Relaxed structures: Sr2NiCuP2

In Sr2NiCuP2, every P atom was replaced by As or Sb. Each began in the structure of Sr2NiCuP2, and the atoms and the lattice relaxed within its symmetry.

Sr2NiCuP2 (P-6m2), relaxed in AM05 (VASP):
{"group": "P-6m2", "cell": {"a": 3.961, "c": 8.746}, "sites": [["Cu", "1d", "1/3", "2/3", 0.5], ["Ni", "1a", 0, 0, 0], ["P", "1b", 0, 0, 0.5], ["P", "1c", "1/3", "2/3", 0], ["Sr", "2i", "2/3", "1/3", 0.246]]}

Sr2NiCuP2 (P-6m2), relaxed in GAM (VASP):
{"group": "P-6m2", "cell": {"a": 4.032, "c": 8.807}, "sites": [["Cu", "1d", "1/3", "2/3", 0.5], ["Ni", "1a", 0, 0, 0], ["P", "1b", 0, 0, 0.5], ["P", "1c", "1/3", "2/3", 0], ["Sr", "2i", "2/3", "1/3", 0.2455]]}

Sr2NiCuP2 (P-6m2), relaxed in r2SCAN+rVV10 (our DFT code):
{"group": "P-6m2", "cell": {"a": 3.977, "c": 8.763}, "sites": [["Cu", "1d", "1/3", "2/3", 0.5], ["Ni", "1a", 0, 0, 0], ["P", "1b", 0, 0, 0.5], ["P", "1c", "1/3", "2/3", 0], ["Sr", "2i", "2/3", "1/3", 0.247]]}

Sr2NiCuP2 (P-6m2), relaxed in LDA (SIESTA):
{"group": "P-6m2", "cell": {"a": 3.924, "c": 8.583}, "sites": [["Cu", "1d", "1/3", "2/3", 0.5], ["Ni", "1a", 0, 0, 0], ["P", "1b", 0, 0, 0.5], ["P", "1c", "1/3", "2/3", 0], ["Sr", "2i", "2/3", "1/3", 0.246]]}

Sr2NiCuAs2 (P-6m2), relaxed in AM05 (VASP):
{"group": "P-6m2", "cell": {"a": 4.113, "c": 8.806}, "sites": [["As", "1b", 0, 0, 0.5], ["As", "1c", "1/3", "2/3", 0], ["Cu", "1d", "1/3", "2/3", 0.5], ["Ni", "1a", 0, 0, 0], ["Sr", "2i", "2/3", "1/3", 0.246]]}

Sr2NiCuAs2 (P-6m2), relaxed in GAM (VASP):
{"group": "P-6m2", "cell": {"a": 4.25, "c": 8.947}, "sites": [["As", "1b", 0, 0, 0.5], ["As", "1c", "1/3", "2/3", 0], ["Cu", "1d", "1/3", "2/3", 0.5], ["Ni", "1a", 0, 0, 0], ["Sr", "2i", "2/3", "1/3", 0.2449]]}

Sr2NiCuAs2 (P-6m2), relaxed in r2SCAN+rVV10 (our DFT code):
{"group": "P-6m2", "cell": {"a": 4.123, "c": 8.81}, "sites": [["As", "1b", 0, 0, 0.5], ["As", "1c", "1/3", "2/3", 0], ["Cu", "1d", "1/3", "2/3", 0.5], ["Ni", "1a", 0, 0, 0], ["Sr", "2i", "2/3", "1/3", 0.2471]]}

Sr2NiCuAs2 (P-6m2), relaxed in HISS (our DFT code):
{"group": "P-6m2", "cell": {"a": 4.149, "c": 8.799}, "sites": [["As", "1b", 0, 0, 0.5], ["As", "1c", "1/3", "2/3", 0], ["Cu", "1d", "1/3", "2/3", 0.5], ["Ni", "1a", 0, 0, 0], ["Sr", "2i", "2/3", "1/3", 0.243]]}

Sr2NiCuSb2 (P-6m2), relaxed in PBEsol (our DFT code):
{"group": "P-6m2", "cell": {"a": 4.365, "c": 9.053}, "sites": [["Cu", "1d", "1/3", "2/3", 0.5], ["Ni", "1a", 0, 0, 0], ["Sb", "1b", 0, 0, 0.5], ["Sb", "1c", "1/3", "2/3", 0], ["Sr", "2i", "2/3", "1/3", 0.2461]]}

Sr2NiCuSb2 (P-6m2), relaxed in AM05 (VASP):
{"group": "P-6m2", "cell": {"a": 4.375, "c": 9.097}, "sites": [["Cu", "1d", "1/3", "2/3", 0.5], ["Ni", "1a", 0, 0, 0], ["Sb", "1b", 0, 0, 0.5], ["Sb", "1c", "1/3", "2/3", 0], ["Sr", "2i", "2/3", "1/3", 0.2459]]}

Sr2NiCuSb2 (P-6m2), relaxed in GAM (VASP):
{"group": "P-6m2", "cell": {"a": 4.523, "c": 9.227}, "sites": [["Cu", "1d", "1/3", "2/3", 0.5], ["Ni", "1a", 0, 0, 0], ["Sb", "1b", 0, 0, 0.5], ["Sb", "1c", "1/3", "2/3", 0], ["Sr", "2i", "2/3", "1/3", 0.2438]]}

Sr2NiCuSb2 (P-6m2), relaxed in r2SCAN+rVV10 (our DFT code):
{"group": "P-6m2", "cell": {"a": 4.387, "c": 9.124}, "sites": [["Cu", "1d", "1/3", "2/3", 0.5], ["Ni", "1a", 0, 0, 0], ["Sb", "1b", 0, 0, 0.5], ["Sb", "1c", "1/3", "2/3", 0], ["Sr", "2i", "2/3", "1/3", 0.2471]]}

Sr2NiCuSb2 (P-6m2), relaxed in HSE06 (our DFT code):
{"group": "P-6m2", "cell": {"a": 4.416, "c": 9.185}, "sites": [["Cu", "1d", "1/3", "2/3", 0.5], ["Ni", "1a", 0, 0, 0], ["Sb", "1b", 0, 0, 0.5], ["Sb", "1c", "1/3", "2/3", 0], ["Sr", "2i", "2/3", "1/3", 0.2435]]}

Sr2NiCuSb2 (P-6m2), relaxed in HISS (our DFT code):
{"group": "P-6m2", "cell": {"a": 4.408, "c": 9.168}, "sites": [["Cu", "1d", "1/3", "2/3", 0.5], ["Ni", "1a", 0, 0, 0], ["Sb", "1b", 0, 0, 0.5], ["Sb", "1c", "1/3", "2/3", 0], ["Sr", "2i", "2/3", "1/3", 0.2434]]}

Sr2NiCuSb2 (P-6m2), relaxed in LDA (SIESTA):
{"group": "P-6m2", "cell": {"a": 4.339, "c": 8.746}, "sites": [["Cu", "1d", "1/3", "2/3", 0.5], ["Ni", "1a", 0, 0, 0], ["Sb", "1b", 0, 0, 0.5], ["Sb", "1c", "1/3", "2/3", 0], ["Sr", "2i", "2/3", "1/3", 0.2458]]}

Sr2NiCuAs2 (P-6m2), held on the lattice of Sr2NiCuP2, relaxed in r2SCAN (our DFT code):
{"group": "P-6m2", "cell": {"a": 3.991, "c": 8.81}, "sites": [["As", "1b", 0, 0, 0.5], ["As", "1c", "1/3", "2/3", 0], ["Cu", "1d", "1/3", "2/3", 0.5], ["Ni", "1a", 0, 0, 0], ["Sr", "2i", "2/3", "1/3", 0.2469]]}

Sr2NiCuAs2 (P-6m2), held on the lattice of Sr2NiCuP2, relaxed in PBEsol (our DFT code):
{"group": "P-6m2", "cell": {"a": 3.953, "c": 8.722}, "sites": [["As", "1b", 0, 0, 0.5], ["As", "1c", "1/3", "2/3", 0], ["Cu", "1d", "1/3", "2/3", 0.5], ["Ni", "1a", 0, 0, 0], ["Sr", "2i", "2/3", "1/3", 0.2464]]}

Sr2NiCuAs2 (P-6m2), held on the lattice of Sr2NiCuP2, relaxed in AM05 (VASP):
{"group": "P-6m2", "cell": {"a": 3.961, "c": 8.747}, "sites": [["As", "1b", 0, 0, 0.5], ["As", "1c", "1/3", "2/3", 0], ["Cu", "1d", "1/3", "2/3", 0.5], ["Ni", "1a", 0, 0, 0], ["Sr", "2i", "2/3", "1/3", 0.2462]]}

Sr2NiCuAs2 (P-6m2), held on the lattice of Sr2NiCuP2, relaxed in GAM (VASP):
{"group": "P-6m2", "cell": {"a": 4.032, "c": 8.807}, "sites": [["As", "1b", 0, 0, 0.5], ["As", "1c", "1/3", "2/3", 0], ["Cu", "1d", "1/3", "2/3", 0.5], ["Ni", "1a", 0, 0, 0], ["Sr", "2i", "2/3", "1/3", 0.2456]]}

Sr2NiCuAs2 (P-6m2), held on the lattice of Sr2NiCuP2, relaxed in r2SCAN+rVV10 (our DFT code):
{"group": "P-6m2", "cell": {"a": 3.977, "c": 8.764}, "sites": [["As", "1b", 0, 0, 0.5], ["As", "1c", "1/3", "2/3", 0], ["Cu", "1d", "1/3", "2/3", 0.5], ["Ni", "1a", 0, 0, 0], ["Sr", "2i", "2/3", "1/3", 0.2471]]}

Sr2NiCuAs2 (P-6m2), held on the lattice of Sr2NiCuP2, relaxed in HSE06 (our DFT code):
{"group": "P-6m2", "cell": {"a": 4.013, "c": 8.75}, "sites": [["As", "1b", 0, 0, 0.5], ["As", "1c", "1/3", "2/3", 0], ["Cu", "1d", "1/3", "2/3", 0.5], ["Ni", "1a", 0, 0, 0], ["Sr", "2i", "2/3", "1/3", 0.2443]]}

Sr2NiCuAs2 (P-6m2), held on the lattice of Sr2NiCuP2, relaxed in HISS (our DFT code):
{"group": "P-6m2", "cell": {"a": 4.007, "c": 8.704}, "sites": [["As", "1b", 0, 0, 0.5], ["As", "1c", "1/3", "2/3", 0], ["Cu", "1d", "1/3", "2/3", 0.5], ["Ni", "1a", 0, 0, 0], ["Sr", "2i", "2/3", "1/3", 0.2442]]}

Sr2NiCuAs2 (P-6m2), held on the lattice of Sr2NiCuP2, relaxed in LDA (SIESTA):
{"group": "P-6m2", "cell": {"a": 3.924, "c": 8.583}, "sites": [["As", "1b", 0, 0, 0.5], ["As", "1c", "1/3", "2/3", 0], ["Cu", "1d", "1/3", "2/3", 0.5], ["Ni", "1a", 0, 0, 0], ["Sr", "2i", "2/3", "1/3", 0.246]]}
